Crystal record: Zn4S2SeTe (Pm)

The starting structure is that of ZnSe (P6_3mc), with 1/2 of the Se replaced by S and 1/4 of the Se replaced by Te in one ordered arrangement.

How was it computed?
VASP relaxed the cell in PBE, with PBE PAW potentials (S, Zn, Se, Te), a 450 eV cutoff, Gaussian smearing of 0.02 eV. That geometry also served for the hybrid HSE06@PBE (GPAW) and SCAN (GPAW). A copy was also relaxed with the machine-learned potential PET-MAD-S 1.6.

Computing times, on virtual CPUs of a shared server
Method | k-points | One run
PBE (VASP) | 4×6×4 | not given
SCAN (GPAW) | 4×6×4 | 5.6 min on 6 CPUs
HSE06@PBE (GPAW) | 2×4×2 | 2.7 min on 2 CPUs
PET-MAD-S 1.6 | n/a | under 1 s on 1 CPU
One run is the wall time to compute the 8-atom cell from scratch, at fixed geometry with those k-points, plus any analysis of its bands, orbitals and charges, which differs between methods.

Spin-orbit coupling is left out of the properties listed below, though the crystal holds Te. The formation energy's elemental references include the S8 molecule.

Where are the atoms?
The crystal is monoclinic (Pm). Its primitive cell in extended XYZ format, in Å:
8
Lattice="6.6057 0 -0.003 0 4.0313 0 -0.0032 0 6.9735" pbc="T T T"
S 4.132 0 4.594
S 0.818 0 2.332
Zn 6.487 0 4.479
Zn 3.487 2.016 5.74
Zn 0.005 2.016 1.33
Zn 3.212 0 2.386
Se 4.119 2.016 1.208
Te 0.848 2.016 5.814

What is known of its stability?
At 0 K, local-orbital PBE in the program CP2K finds no imaginary vibration at the zone centre.

What does the calculation predict?
Band gap (eV): PBE gives 0.85, HSE06@PBE gives 1.71, SCAN gives 1.25
Formation energy (eV/atom): PBE gives −0.656, PET-MAD-S 1.6 gives −0.837
Volume per atom (Å³): PBE gives 23.21, PET-MAD-S 1.6 gives 22.49
Bulk modulus (GPa): PET-MAD-S 1.6 gives 63
Harmonic-mean electron mass (m_e): PBE gives 0.126
Harmonic-mean hole mass (m_e): PBE gives 0.31

In PBE the gap is direct; the valence edge is mainly Te p; the conduction edge is mainly Zn s and S s.